Relaxed structures: InB3P2As2

In InB3P2As2, one As atom in 18 was replaced by Se or Te. All runs used one cell of 72 atoms, in which the atoms and the lattice relaxed.

InB3P2As2 (Amm2), relaxed in r2SCAN:
{"group": "Amm2", "cell": {"a": 3.512, "b": 7.169, "c": 10.286}, "sites": [["As", "4e", 0.5, 0.2244, 0.6372], ["B", "2b", 0.5, 0, 0.4992], ["B", "4d", 0, 0.2386, 0.7525], ["In", "2b", 0.5, 0, 0.9987], ["P", "2a", 0, 0, 0.3786], ["P", "2a", 0, 0, 0.8441]]}

InB3P2As2 (Amm2), relaxed in HSE06:
{"group": "Amm2", "cell": {"a": 3.504, "b": 7.135, "c": 10.251}, "sites": [["As", "4e", 0.5, 0.2243, 0.6375], ["B", "2b", 0.5, 0, 0.499], ["B", "4d", 0, 0.2403, 0.7528], ["In", "2b", 0.5, 0, 0.9982], ["P", "2a", 0, 0, 0.3782], ["P", "2a", 0, 0, 0.8439]]}

Se substituting for As in InB3P2As2 (Amm2), 1 in 18, relaxed in r2SCAN:
72
Lattice="0 -0.0351 -10.2908 -10.5298 0 0 0 10.7995 5.1821" pbc="T T T"
As -8.775 1.948 -8.868
As -5.261 1.949 -8.865
As -1.759 1.949 -8.865
B -7.02 1.832 -7.683
B -3.51 1.845 -7.67
B 0 1.832 -7.683
B -7.02 5.253 -7.682
B -3.51 5.268 -7.685
B 0 5.253 -7.682
P -7.002 3.538 -6.74
P -0.018 3.538 -6.74
P -3.51 3.563 -6.743
P -7.018 -0.013 -6.414
P -3.51 -0.001 -6.389
P -0.002 -0.013 -6.414
P -10.528 7.162 -6.373
P -7.022 7.162 -6.373
P -3.51 7.165 -6.374
In -8.775 3.644 -5.181
B -5.265 -0.004 -5.148
B -1.754 -0.004 -5.148
In -5.253 3.6 -5.14
In -1.767 3.6 -5.14
B -8.775 7.158 -5.138
B -5.265 7.17 -5.137
B -1.755 7.17 -5.137
Se -8.775 1.627 -3.717
As -5.253 1.613 -3.725
As -1.767 1.613 -3.725
As -8.775 5.56 -3.684
As -5.264 5.571 -3.708
As -1.756 5.571 -3.708
As -8.775 8.762 -3.72
As -5.266 8.771 -3.719
As -1.754 8.771 -3.719
B -3.51 1.705 -2.522
B -6.939 1.752 -2.47
B -0.081 1.752 -2.47
B -7.011 5.453 -2.514
B -3.51 5.464 -2.52
B -0.009 5.453 -2.514
B -7.018 8.849 -2.545
B -0.001 8.849 -2.545
B -3.51 8.869 -2.537
P -10.526 0.017 -1.605
P -7.024 0.017 -1.605
P -7.019 7.165 -1.574
P -3.51 7.175 -1.579
P 0 7.165 -1.574
P -7.007 3.59 -1.228
P -3.51 3.588 -1.227
P -0.013 3.59 -1.228
B -8.775 10.72 -0.079
In -8.775 0.001 -0.001
In -5.262 0.008 -0.006
In -1.758 0.008 -0.006
B -8.775 3.585 0.004
B -5.256 3.592 0.014
B -1.764 3.592 0.014
In -8.775 7.199 0.024
In -5.263 7.201 0.02
In -1.757 7.201 0.02
As -8.775 5.197 1.425
As -5.265 5.203 1.425
As -1.755 5.203 1.425
As -8.775 9.206 1.427
As -5.262 9.189 1.438
As -1.758 9.189 1.438
B -7.015 9.114 2.613
B -3.51 9.081 2.63
B -0.005 9.114 2.613
P -3.51 10.787 3.579

Se substituting for As in InB3P2As2 (Amm2), 1 in 18, relaxed in PBEsol:
72
Lattice="0 -0.0309 -10.2337 -10.4676 0 0 0 10.7136 5.1493" pbc="T T T"
As -8.723 1.943 -8.818
As -5.229 1.943 -8.815
As -1.749 1.943 -8.815
B -6.978 1.803 -7.64
B -3.489 1.817 -7.626
B 0 1.803 -7.64
B -6.979 5.241 -7.626
B 0 5.241 -7.626
B -3.489 5.256 -7.628
P -6.959 3.513 -6.714
P -3.489 3.539 -6.716
P -0.02 3.513 -6.714
P -3.489 -0.011 -6.366
P -10.466 7.11 -6.345
P -6.98 7.11 -6.345
P -3.489 7.111 -6.347
In -8.723 3.614 -5.154
B -5.234 -0.013 -5.133
B -1.744 -0.013 -5.133
In -5.221 3.571 -5.111
In -1.757 3.571 -5.111
B -8.723 7.107 -5.116
B -5.233 7.119 -5.118
B -1.745 7.119 -5.118
Se -8.723 1.604 -3.697
As -5.224 1.59 -3.704
As -1.755 1.59 -3.704
As -8.723 5.523 -3.66
As -5.233 5.536 -3.685
As -1.745 5.536 -3.685
As -8.723 8.698 -3.687
As -5.235 8.709 -3.692
As -1.743 8.709 -3.692
B -3.489 1.707 -2.505
B -6.907 1.75 -2.46
B -0.072 1.75 -2.46
B -6.97 5.399 -2.494
B -3.489 5.409 -2.503
B -0.009 5.399 -2.494
B -6.975 8.822 -2.512
B -3.489 8.84 -2.51
B -0.003 8.822 -2.512
P -10.461 0.013 -1.609
P -6.985 0.013 -1.609
P -6.977 7.118 -1.578
P -3.489 7.127 -1.587
P -0.001 7.118 -1.578
P -6.967 3.567 -1.229
P -3.489 3.564 -1.23
P -0.011 3.567 -1.229
P -6.975 10.687 -1.241
P -0.004 10.687 -1.241
B -8.723 10.628 -0.086
In -8.723 0 -0.004
In -5.232 0.01 -0.014
In -1.746 0.01 -0.014
B -8.723 3.563 -0.007
B -5.226 3.567 0.003
B -1.752 3.567 0.003
In -8.723 7.141 0.018
In -5.23 7.139 0.015
In -1.748 7.139 0.015
As -8.723 5.156 1.426
As -5.233 5.16 1.426
As -1.745 5.16 1.426
As -8.723 9.13 1.427
As -5.231 9.113 1.433
As -1.747 9.113 1.433
B -6.974 9.011 2.608
B -3.489 8.983 2.619
B -0.004 9.011 2.608
P -3.489 10.697 3.541

Se substituting for As in InB3P2As2 (Amm2), 1 in 18, relaxed in HSE06:
72
Lattice="0 -0.0306 -10.2553 -10.5057 0 0 0 10.7402 5.1597" pbc="T T T"
As -8.755 1.945 -8.837
As -5.249 1.945 -8.835
As -1.755 1.945 -8.835
B -7.004 1.818 -7.658
B 0 1.818 -7.658
B -7.004 5.246 -7.65
B 0.001 5.246 -7.65
B -3.502 5.26 -7.654
B -3.502 1.829 -7.647
P -6.986 3.525 -6.718
P -3.502 3.548 -6.723
P -0.017 3.525 -6.718
P -7.001 -0.019 -6.397
P -3.502 -0.008 -6.375
P -0.003 -0.019 -6.397
P -10.504 7.129 -6.358
P -7.005 7.129 -6.358
P -3.502 7.131 -6.359
In -8.755 3.621 -5.164
B -5.253 -0.01 -5.135
B -1.751 -0.01 -5.135
In -5.24 3.581 -5.126
In -1.764 3.581 -5.126
B -8.755 7.125 -5.124
B -5.252 7.138 -5.122
B -1.752 7.138 -5.122
Se -8.755 1.609 -3.706
As -5.241 1.599 -3.715
As -1.763 1.599 -3.715
As -8.755 5.535 -3.673
As -5.252 5.546 -3.696
As -1.752 5.546 -3.696
As -8.755 8.721 -3.702
As -5.254 8.733 -3.703
As -1.75 8.733 -3.703
B -6.929 1.746 -2.47
B -3.502 1.705 -2.515
B -0.075 1.746 -2.47
B -6.995 5.419 -2.507
B -3.502 5.43 -2.513
B -0.008 5.419 -2.507
B -7.002 8.83 -2.527
B -3.502 8.849 -2.521
B -0.001 8.83 -2.527
P -10.5 0.012 -1.603
P -7.009 0.012 -1.603
P -7.002 7.133 -1.574
P -3.502 7.143 -1.579
P -0.001 7.133 -1.574
P -6.993 3.574 -1.232
P -3.502 3.572 -1.231
P -0.011 3.574 -1.232
B -8.755 10.661 -0.073
In -8.755 0.002 -0.005
In -5.251 0.009 -0.013
In -1.753 0.009 -0.013
B -8.755 3.57 -0.001
B -5.245 3.574 0.009
B -1.759 3.574 0.009
In -8.755 7.158 0.014
In -5.25 7.158 0.013
In -1.753 7.158 0.013
As -8.755 5.171 1.424
As -5.253 5.175 1.424
As -1.751 5.175 1.424
As -8.755 9.148 1.426
As -5.25 9.135 1.434
As -1.754 9.135 1.434
B -6.999 9.041 2.608
B -3.502 9.015 2.621
B -0.004 9.041 2.608
P -3.502 10.727 3.559

Te substituting for As in InB3P2As2 (Amm2), 1 in 18, relaxed in r2SCAN:
72
Lattice="0 -0.0269 -10.3068 -10.5507 0 0 0 10.8384 5.1815" pbc="T T T"
As -8.792 1.957 -8.889
As -5.265 1.964 -8.881
As -1.769 1.964 -8.881
B -7.034 1.832 -7.711
B 0.001 1.832 -7.711
B -3.517 1.868 -7.677
B -7.018 5.244 -7.739
B -0.016 5.244 -7.739
B -3.517 5.29 -7.697
P -6.989 3.546 -6.783
P -0.045 3.546 -6.783
P -3.517 3.587 -6.742
P -3.517 -0.009 -6.392
P -7.033 7.227 -6.376
P -3.517 7.208 -6.385
P -0.001 7.227 -6.376
In -8.792 3.845 -5.301
In -5.272 3.612 -5.139
In -1.762 3.612 -5.139
B -8.792 7.245 -5.131
B -5.275 7.216 -5.147
B -1.759 7.216 -5.147
In -5.259 10.809 -5.113
In -1.775 10.809 -5.113
Te -8.792 1.678 -3.789
As -5.242 1.609 -3.733
As -1.792 1.609 -3.733
As -8.792 5.643 -3.681
As -5.276 5.605 -3.727
As -1.758 5.605 -3.727
As -8.792 8.837 -3.712
As -5.272 8.809 -3.716
As -1.762 8.809 -3.716
B -3.517 1.695 -2.536
B -7.017 5.506 -2.526
B -3.517 5.497 -2.539
B -0.017 5.506 -2.526
B -7.027 8.913 -2.534
B -3.517 8.902 -2.536
B -0.006 8.913 -2.534
B -6.898 1.749 -2.448
B -0.136 1.749 -2.448
P -7.018 0.006 -1.59
P -0.016 0.006 -1.59
P -7.032 7.212 -1.574
P -3.517 7.202 -1.586
P -0.001 7.212 -1.574
P -7.021 10.783 -1.257
P -0.013 10.783 -1.257
P -7.004 3.602 -1.221
P -3.517 3.595 -1.237
P -0.03 3.602 -1.221
B -8.792 10.704 -0.108
In -8.792 0.007 -0.012
B -8.792 3.584 -0.001
B -5.259 3.604 0.01
B -1.775 3.604 0.01
In -8.792 7.204 0.025
In -5.269 7.228 0.017
In -1.764 7.228 0.017
B -5.27 10.817 0.03
B -1.764 10.817 0.03
As -8.792 5.19 1.409
As -5.262 5.22 1.409
As -1.772 5.22 1.409
As -8.792 9.206 1.439
As -5.27 9.215 1.443
As -1.764 9.215 1.443
B -7.022 9.14 2.627
B -3.517 9.109 2.636
B -0.012 9.14 2.627
P -3.517 10.819 3.579

Te substituting for As in InB3P2As2 (Amm2), 1 in 18, relaxed in PBEsol:
72
Lattice="0 -0.0239 -10.2467 -10.4915 0 0 0 10.7501 5.1484" pbc="T T T"
In -5.232 -0.024 -10.24
In -1.762 -0.024 -10.24
As -8.743 1.952 -8.833
As -5.236 1.956 -8.825
As -1.759 1.956 -8.825
B -6.995 1.804 -7.66
B 0.001 1.804 -7.66
B -6.978 5.251 -7.667
B -0.016 5.251 -7.667
B -3.497 1.838 -7.627
B -3.497 5.281 -7.635
P -6.945 3.526 -6.755
P -0.05 3.526 -6.755
P -3.497 3.563 -6.713
P -3.497 -0.012 -6.368
P -3.497 7.141 -6.357
P -6.993 7.151 -6.352
P -0.002 7.151 -6.352
In -8.743 3.82 -5.278
In -5.242 3.58 -5.11
In -1.753 3.58 -5.11
B -5.244 7.149 -5.128
B -1.75 7.149 -5.128
B -8.743 7.171 -5.112
Te -8.743 1.666 -3.77
As -5.213 1.59 -3.708
As -1.782 1.59 -3.708
As -5.246 5.559 -3.697
As -1.748 5.559 -3.697
As -5.243 8.734 -3.698
As -1.751 8.734 -3.698
As -8.743 8.759 -3.694
As -8.743 5.593 -3.643
B -3.497 1.702 -2.511
B -6.976 5.432 -2.495
B -3.497 5.428 -2.514
B -0.018 5.432 -2.495
B -6.988 8.859 -2.519
B -3.497 8.858 -2.518
B -0.006 8.859 -2.519
B -6.865 1.749 -2.433
B -0.129 1.749 -2.433
P -6.982 0.001 -1.594
P -0.013 0.001 -1.594
P -3.497 7.147 -1.596
P -6.992 7.153 -1.578
P -0.002 7.153 -1.578
P -6.981 10.699 -1.263
P -0.014 10.699 -1.263
P -6.966 3.583 -1.217
P -3.497 3.573 -1.233
P -0.028 3.583 -1.217
B -8.743 10.622 -0.116
In -8.743 0.008 -0.014
B -8.743 3.568 -0.005
B -5.231 3.583 0.007
B -1.763 3.583 0.007
In -8.743 7.147 0.018
In -5.236 7.17 0.008
In -1.758 7.17 0.008
B -5.242 10.729 0.014
B -1.752 10.729 0.014
As -8.743 5.158 1.418
As -5.232 5.185 1.414
As -1.763 5.185 1.414
As -8.743 9.135 1.431
As -5.24 9.142 1.434
As -1.754 9.142 1.434
B -6.984 9.04 2.612
B -3.497 9.014 2.623
B -0.01 9.04 2.612
P -3.497 10.729 3.545

Te substituting for As in InB3P2As2 (Amm2), 1 in 18, relaxed in HSE06:
72
Lattice="0 -0.0162 -10.2704 -10.5273 0 0 0 10.7716 5.1522" pbc="T T T"
As -8.773 1.961 -8.857
As -5.255 1.965 -8.852
As -1.764 1.965 -8.852
B -7.018 1.83 -7.684
B 0 1.83 -7.684
B -3.509 1.857 -7.655
B -7.003 5.267 -7.691
B -3.509 5.293 -7.662
B -0.016 5.267 -7.691
P -6.973 3.547 -6.761
P -0.045 3.547 -6.761
P -3.509 3.577 -6.725
P -3.509 -0.007 -6.38
P -7.016 7.17 -6.372
P -3.509 7.163 -6.375
P -0.002 7.17 -6.372
In -8.773 3.811 -5.283
In -5.258 3.59 -5.128
In -1.76 3.59 -5.128
B -8.773 7.188 -5.126
B -5.262 7.168 -5.138
B -1.756 7.168 -5.138
In -5.249 10.751 -5.113
In -1.769 10.751 -5.113
Te -8.773 1.663 -3.768
As -5.231 1.601 -3.719
As -1.787 1.601 -3.719
As -8.773 5.604 -3.667
As -5.263 5.571 -3.713
As -1.755 5.571 -3.713
As -8.773 8.782 -3.714
As -5.26 8.76 -3.715
As -1.758 8.76 -3.715
B -3.509 1.704 -2.523
B -7.001 5.459 -2.517
B -3.509 5.453 -2.529
B -0.017 5.459 -2.517
B -7.013 8.875 -2.537
B -3.509 8.872 -2.533
B -0.006 8.875 -2.537
B -6.888 1.749 -2.442
B -0.13 1.749 -2.442
P -7.005 0.002 -1.588
P -0.013 0.002 -1.588
P -7.016 7.173 -1.582
P -3.509 7.166 -1.593
P -0.003 7.173 -1.582
P -7.005 10.729 -1.27
P -0.013 10.729 -1.27
P -6.99 3.59 -1.22
P -3.509 3.583 -1.237
P -0.028 3.59 -1.22
B -8.773 10.649 -0.116
In -8.773 0.006 -0.014
B -8.773 3.574 0
B -5.249 3.59 0.01
B -1.769 3.59 0.01
In -8.773 7.159 0.006
In -5.257 7.184 0.002
In -1.761 7.184 0.002
B -5.259 10.755 0.013
B -1.759 10.755 0.013
As -8.773 5.172 1.416
As -5.251 5.197 1.412
As -1.767 5.197 1.412
As -8.773 9.15 1.42
As -5.258 9.161 1.427
As -1.76 9.161 1.427
B -3.509 9.044 2.616
B -7.008 9.07 2.602
B -0.01 9.07 2.602
P -3.509 10.756 3.553
